Tetragonal LaMn2AlGaSi from first principles

This crystal was derived from LaMn2Al2C (P4/mmm) by replacing 50% of the Al by Ga in an ordered pattern, then replacing C by Si.

The geometry is from PBEsol (our DFT code, 420 eV cutoff) under symmetry constraints. Values from r2SCAN (our DFT code) and MS-PBEl (VASP) follow a separate relaxation.

Computing times, on virtual CPUs of a shared AMD EPYC server
Method | k-points | One run
PBEsol (our DFT code) | 10×10×7 | 89 s on 1 CPU
r2SCAN (our DFT code) | 10×10×7 | 1.7 min on 1 CPU
MS-PBEl (VASP) | 10×10×7 | not given
PBEsol+DMFT (w2dynamics) | 10×10×8 | not given
One run is the wall time to compute the 6-atom cell from scratch, at fixed geometry with those k-points, plus any analysis of its bands, orbitals and charges, which differs between methods. DMFT's k-points and times are for primitive cells, which can have fewer atoms, and one run covers its bands and all the iterations of its loop.

The formation energy's elemental references include antiferromagnetic fcc Mn. MS-PBEl is a meta-GGA “made simple”, meant for molecules on metals. The density of states is a broadened average over interpolated bands, and can be 20% or more from the value at the Fermi level itself. Bulk LaMn2AlGaSi was computed with parallel spins. At its relaxed geometry under PBEsol, the lower of two antiparallel starts ends within 15 meV per magnetic atom, so the true order is left open.

data_LaMn2AlGaSi
_symmetry_space_group_name_H-M 'P4mm'
_symmetry_Int_Tables_number 99
_cell_length_a 4.19
_cell_length_b 4.19
_cell_length_c 5.888
_cell_angle_alpha 90
_cell_angle_beta 90
_cell_angle_gamma 90
loop_
_atom_site_label
_atom_site_fract_x
_atom_site_fract_y
_atom_site_fract_z
Si1 0 0 0.5648
Ga1 0.5 0.5 0.231
Al1 0.5 0.5 0.7225
Mn1 0 0.5 0.4661
La1 0 0 0.0495

Property | PBEsol | r2SCAN | MS-PBEl
Formation energy (eV/atom) | −0.284 | n/a | n/a
Spin moment per atom (μB) | 0.22 | 0.97 | 0.93
Volume per atom (Å³) | 17.23 | n/a | n/a
Bulk modulus (GPa) | 100 | n/a | n/a
Density of states at E_F (states/eV per atom) | 0.69 | 0.43 | 0.44

It has no band gap in PBEsol, and the states at the Fermi level are mainly Mn d. r2SCAN-L in the program VASP has no result, as it failed a test of convergence. The machine-learned potential SevenNet-0 has no result, as it relaxes the crystal to another structure. Dynamical mean-field theory (PBEsol+DMFT in w2dynamics; U = 6 eV and J = 0.76 eV on Mn d; no 4f states) describes the paramagnet at 600 K. Such results depend on U and J. The paramagnet is a metal whose quasiparticles are damped, so its mass enhancement is rough. It has a mass enhancement of 2.3 and unscreened d moments of up to 1.1 μB.

At 0 K, PBEsol finds no imaginary vibration at the zone centre, though r2SCAN finds it unstable, with imaginary vibration at the zone centre (down to 84i cm⁻¹).